Relaxed structures: BaLaSi2

In BaLaSi2, one Ba atom in 8 was replaced by Sr, Lu or Hf. All runs used one cell of 32 atoms, in which the atoms and the lattice relaxed.

BaLaSi2 (P21/m), relaxed in r2SCAN:
{"group": "P2_1/m", "cell": {"a": 4.666, "b": 6.755, "c": 7.782, "beta": 107.44}, "sites": [["Ba", "2e", 0.2228, 0.75, 0.4459], ["La", "2e", 0.0471, 0.25, 0.0942], ["Si", "4f", 0.4235, 0.0685, 0.8467]]}

BaLaSi2 (P21/m), relaxed in PBEsol:
{"group": "P2_1/m", "cell": {"a": 4.559, "b": 6.696, "c": 7.645, "beta": 107.35}, "sites": [["Ba", "2e", 0.2236, 0.75, 0.4469], ["La", "2e", 0.0493, 0.25, 0.0981], ["Si", "4f", 0.4228, 0.0674, 0.8451]]}

BaLaSi2 (started in P21/m), relaxed in HSE06:
{"group": "Cmcm", "cell": {"a": 4.621, "b": 14.892, "c": 6.746}, "sites": [["Ba", "4c", 0, 0.222, 0.75], ["La", "4c", 0, 0.0473, 0.25], ["Si", "8f", 0, 0.4237, 0.0683]]}

Sr substituting for Ba in BaLaSi2 (P21/m), 1 in 8, relaxed in r2SCAN:
32
Lattice="-6.9872 -7.3784 0 -2.3269 7.3764 -6.753 2.3269 -7.3764 -6.753" pbc="T T T"
La -6.987 -6.674 -11.815
Ba -4.661 -3.301 -11.844
Si -4.658 -8.518 -10.588
Si -2.329 -1.136 -10.594
Si -4.659 -6.242 -9.667
Si -2.33 1.136 -9.666
Sr -4.656 -11.542 -8.441
La -2.326 -8.078 -8.441
Ba -6.988 -4.082 -8.441
Ba -2.329 -4.078 -8.441
La -4.67 -0.685 -8.441
La 0.007 -0.713 -8.441
Si -4.659 -6.242 -7.216
Si 0.018 -6.22 -7.216
Si -2.33 1.136 -7.216
Si -7.006 1.152 -7.213
Si -4.658 -8.518 -6.295
Si 0.007 -8.508 -6.289
Si -6.99 -1.137 -6.289
Si -2.329 -1.136 -6.288
La -6.987 -6.674 -5.068
La -2.331 -6.679 -5.067
Ba 0.006 -3.303 -5.094
La -4.658 0.697 -5.063
Ba -4.661 -3.301 -5.038
Ba -2.321 4.073 -5.036
Si -4.663 -8.513 -3.841
Si -2.32 -1.131 -3.841
Si -4.679 -6.224 -2.916
Si -2.309 1.157 -2.913
Ba -2.336 -4.068 -1.688
La 0 -0.7 -1.688

Sr substituting for Ba in BaLaSi2 (P21/m), 1 in 8, relaxed in PBEsol:
32
Lattice="-6.8296 -7.2543 0 -2.2758 7.2535 -6.694 2.2758 -7.2535 -6.694" pbc="T T T"
La -6.829 -6.534 -11.711
Ba -4.558 -3.251 -11.734
Si -4.552 -8.387 -10.487
Si -2.277 -1.128 -10.495
Si -4.554 -6.127 -9.589
Si -2.279 1.13 -9.589
Sr -4.549 -11.335 -8.367
La -2.271 -7.967 -8.367
Ba -6.828 -4.005 -8.367
Ba -2.276 -4.003 -8.367
La -4.563 -0.703 -8.367
La 0.002 -0.724 -8.367
Si -4.554 -6.127 -7.146
Si 0.013 -6.108 -7.145
Si -6.844 1.142 -7.143
Si -2.279 1.13 -7.146
Si -4.552 -8.387 -6.248
Si 0.008 -8.378 -6.242
Si -6.833 -1.128 -6.24
Si -2.277 -1.128 -6.24
La -6.829 -6.534 -5.024
La -2.276 -6.54 -5.022
Ba -4.558 -3.251 -5.001
Ba 0.004 -3.254 -5.043
La -4.552 0.714 -5.019
Ba -2.272 3.999 -4.998
Si -4.557 -8.381 -3.801
Si -2.268 -1.124 -3.799
Si -4.568 -6.112 -2.898
Si -2.263 1.146 -2.896
Ba -2.28 -3.996 -1.673
La -0.001 -0.716 -1.673

Sr substituting for Ba in BaLaSi2 (P21/m), 1 in 8, relaxed in HSE06:
32
Lattice="-6.9169 -7.4029 0 -2.3084 7.4055 -6.7438 2.3084 -7.4055 -6.7438" pbc="T T T"
La -6.917 -6.692 -11.8
Ba -4.618 -3.295 -11.826
Si -4.612 -8.534 -10.575
Si -2.306 -1.134 -10.579
Si -4.61 -6.266 -9.656
Si -2.306 1.135 -9.654
Sr -4.605 -11.594 -8.43
La -2.305 -8.115 -8.43
Ba -6.915 -4.11 -8.43
Ba -2.302 -4.109 -8.43
La -4.623 -0.688 -8.43
La 0.009 -0.717 -8.43
Si -4.61 -6.266 -7.204
Si 0.017 -6.258 -7.205
Si -2.306 1.135 -7.205
Si -6.935 1.15 -7.201
Si -4.612 -8.534 -6.284
Si 0.009 -8.538 -6.282
Si -6.924 -1.13 -6.283
Si -2.306 -1.134 -6.281
La -6.917 -6.692 -5.059
La -2.304 -6.701 -5.059
Ba 0.005 -3.301 -5.088
La -4.612 0.704 -5.057
Ba -4.618 -3.295 -5.034
Ba -2.303 4.105 -5.027
Si -4.616 -8.535 -3.833
Si -2.299 -1.132 -3.834
Si -4.626 -6.255 -2.914
Si -2.292 1.148 -2.911
Ba -2.309 -4.096 -1.686
La -0.001 -0.704 -1.686

Lu substituting for Ba in BaLaSi2 (P21/m), 1 in 8, relaxed in r2SCAN:
32
Lattice="-6.9167 -7.3519 0 -2.3045 7.3509 -6.7581 2.3045 -7.3509 -6.7581" pbc="T T T"
Ba -4.661 -3.287 -11.957
La -6.923 -6.615 -11.846
Si -4.606 -8.421 -10.611
Si -2.309 -1.138 -10.596
Si -4.612 -6.164 -9.678
Si -2.3 1.132 -9.672
Lu -4.614 -11.974 -8.448
La -2.332 -8.071 -8.448
Ba -6.928 -4.029 -8.448
Ba -2.282 -4.047 -8.448
La -4.636 -0.665 -8.448
La 0.048 -0.741 -8.448
Si -4.612 -6.164 -7.217
Si 0.06 -6.175 -7.236
Si -2.3 1.132 -7.224
Si -6.985 1.199 -7.234
Si 0.015 -8.483 -6.284
Si -4.606 -8.421 -6.284
Si -6.929 -1.104 -6.295
Si -2.309 -1.138 -6.299
Ba 0.05 -3.295 -5.208
La -2.3 -6.632 -5.07
La -4.604 0.719 -5.067
La -6.923 -6.615 -5.049
Ba -4.661 -3.287 -4.938
Ba -2.254 4.056 -4.93
Si -2.289 -1.132 -3.853
Si -4.624 -8.455 -3.842
Si -4.68 -6.151 -2.903
Si -2.244 1.176 -2.901
Ba -2.318 -4.043 -1.69
La 0.001 -0.797 -1.69

Lu substituting for Ba in BaLaSi2 (P21/m), 1 in 8, relaxed in PBEsol:
32
Lattice="-6.7711 -7.1975 0 -2.2558 7.1963 -6.6988 2.2558 -7.1963 -6.6988" pbc="T T T"
Ba -4.552 -3.233 -11.824
La -6.774 -6.448 -11.732
Si -4.508 -8.296 -10.497
Si -2.264 -1.123 -10.498
Si -4.516 -6.048 -9.595
Si -2.253 1.13 -9.594
Lu -4.516 -11.621 -8.374
La -2.262 -7.924 -8.374
Ba -2.24 -3.951 -8.374
Ba -6.774 -3.937 -8.374
La 0.029 -0.755 -8.374
La -4.542 -0.679 -8.374
Si -4.516 -6.048 -7.152
Si 0.061 -6.025 -7.163
Si -2.253 1.13 -7.153
Si -6.839 1.185 -7.16
Si -4.508 -8.296 -6.25
Si 0.021 -8.31 -6.236
Si -6.785 -1.101 -6.239
Si -2.264 -1.123 -6.249
Ba 0.037 -3.242 -5.134
La -2.255 -6.467 -5.027
La -6.774 -6.448 -5.015
La -4.511 0.729 -5.021
Ba -4.552 -3.233 -4.923
Ba -2.219 3.954 -4.914
Si -4.529 -8.297 -3.809
Si -2.235 -1.113 -3.813
Si -4.583 -6.011 -2.888
Si -2.195 1.172 -2.885
Ba -2.269 -3.946 -1.675
La 0.001 -0.788 -1.675

Lu substituting for Ba in BaLaSi2 (P21/m), 1 in 8, relaxed in HSE06:
32
Lattice="-6.8569 -7.3779 0 -2.2842 7.3766 -6.7448 2.2842 -7.3766 -6.7448" pbc="T T T"
Ba -4.615 -3.288 -11.93
La -6.862 -6.639 -11.819
Si -4.566 -8.456 -10.587
Si -2.288 -1.136 -10.574
Si -4.572 -6.202 -9.66
Si -2.281 1.128 -9.654
Lu -4.575 -11.96 -8.431
La -2.306 -8.103 -8.431
Ba -6.863 -4.063 -8.431
Ba -2.264 -4.077 -8.431
La -4.599 -0.67 -8.431
La 0.044 -0.744 -8.431
Si -4.572 -6.202 -7.202
Si 0.055 -6.205 -7.219
Si -2.281 1.128 -7.208
Si -6.92 1.195 -7.217
Si -4.566 -8.456 -6.275
Si 0.017 -8.505 -6.274
Si -6.871 -1.103 -6.283
Si -2.288 -1.136 -6.288
Ba 0.042 -3.296 -5.195
La -2.281 -6.658 -5.059
La -4.565 0.719 -5.058
La -6.862 -6.639 -5.043
Ba -4.615 -3.288 -4.932
Ba -2.242 4.081 -4.923
Si -4.587 -8.479 -3.834
Si -2.267 -1.129 -3.843
Si -4.635 -6.181 -2.9
Si -2.229 1.171 -2.898
Ba -2.298 -4.069 -1.686
La 0.002 -0.786 -1.686

Hf substituting for Ba in BaLaSi2 (P21/m), 1 in 8, relaxed in r2SCAN:
32
Lattice="-6.8826 -7.4019 0 -2.2926 7.4005 -6.7497 2.2926 -7.4005 -6.7497" pbc="T T T"
Ba -4.687 -3.293 -12.006
La -6.897 -6.649 -11.874
Si -4.58 -8.392 -10.611
Si -2.292 -1.154 -10.575
Si -4.596 -6.147 -9.677
Si -2.278 1.127 -9.66
La -2.362 -8.117 -8.437
Ba -2.26 -4.069 -8.437
Ba -6.911 -4.045 -8.437
La -4.599 -0.676 -8.437
La 0.074 -0.729 -8.437
Si 0.051 -6.224 -7.239
Si -4.596 -6.147 -7.197
Si -2.278 1.127 -7.214
Si -6.948 1.225 -7.24
Si -0.001 -8.558 -6.264
Si -4.58 -8.392 -6.263
Si -2.292 -1.154 -6.299
Si -6.883 -1.094 -6.282
Ba 0.1 -3.303 -5.267
La -2.278 -6.649 -5.055
La -4.57 0.751 -5.069
La -6.897 -6.649 -5
Ba -4.687 -3.293 -4.868
Ba -2.192 4.098 -4.857
Si -2.294 -1.158 -3.86
Si -4.591 -8.494 -3.842
Si -4.655 -6.175 -2.885
Si -2.241 1.177 -2.886
Hf -6.899 -5.047 -1.687
Ba -2.293 -4.079 -1.687
La 0 -0.847 -1.687

Hf substituting for Ba in BaLaSi2 (P21/m), 1 in 8, relaxed in PBEsol:
32
Lattice="-6.7336 -7.2307 0 -2.2434 7.2297 -6.696 2.2434 -7.2297 -6.696" pbc="T T T"
Ba -4.565 -3.237 -11.874
La -6.743 -6.463 -11.759
Si -4.481 -8.262 -10.512
Si -2.247 -1.132 -10.489
Si -4.496 -6.028 -9.599
Si -2.229 1.127 -9.59
Hf -4.501 -12.037 -8.37
La -2.281 -7.963 -8.37
Ba -2.218 -3.963 -8.37
Ba -6.748 -3.94 -8.37
La 0.053 -0.753 -8.37
La -4.507 -0.688 -8.37
Si 0.059 -6.052 -7.168
Si -2.229 1.127 -7.15
Si -6.805 1.211 -7.168
Si -4.496 -6.028 -7.141
Si -2.247 -1.132 -6.251
Si 0.008 -8.357 -6.224
Si -4.481 -8.262 -6.228
Si -6.741 -1.088 -6.237
Ba 0.077 -3.251 -5.185
La -6.743 -6.463 -4.981
La -2.235 -6.472 -5.018
La -4.478 0.758 -5.026
Ba -4.565 -3.237 -4.866
Ba -2.166 3.979 -4.859
Si -4.498 -8.318 -3.807
Si -2.236 -1.127 -3.82
Si -4.561 -6.018 -2.876
Si -2.184 1.178 -2.876
Ba -2.251 -3.973 -1.674
La -0.001 -0.828 -1.674

Hf substituting for Ba in BaLaSi2 (P21/m), 1 in 8, relaxed in HSE06:
32
Lattice="-6.8215 -7.4227 0 -2.2739 7.4228 -6.7339 2.2739 -7.4228 -6.7339" pbc="T T T"
Ba -4.641 -3.291 -11.98
La -6.835 -6.666 -11.845
Si -4.538 -8.424 -10.58
Si -2.271 -1.152 -10.552
Si -4.556 -6.181 -9.656
Si -2.26 1.122 -9.639
La -2.334 -8.144 -8.417
Ba -6.847 -4.077 -8.417
Ba -2.241 -4.098 -8.417
La -4.563 -0.685 -8.417
La 0.066 -0.732 -8.417
Si -4.556 -6.181 -7.179
Si 0.052 -6.238 -7.22
Si -2.26 1.122 -7.195
Si -6.883 1.227 -7.22
Si 0.003 -8.572 -6.254
Si -4.538 -8.424 -6.254
Si -2.271 -1.152 -6.283
Si -6.828 -1.09 -6.268
Ba 0.093 -3.303 -5.254
La -4.531 0.754 -5.057
La -6.835 -6.666 -4.99
La -2.257 -6.669 -5.044
Ba -4.641 -3.291 -4.854
Ba -2.181 4.12 -4.847
Si -4.554 -8.513 -3.833
Si -2.271 -1.149 -3.846
Si -4.609 -6.196 -2.881
Si -2.222 1.185 -2.881
Hf -6.832 -5.023 -1.683
Ba -2.277 -4.109 -1.683
La 0.002 -0.842 -1.683
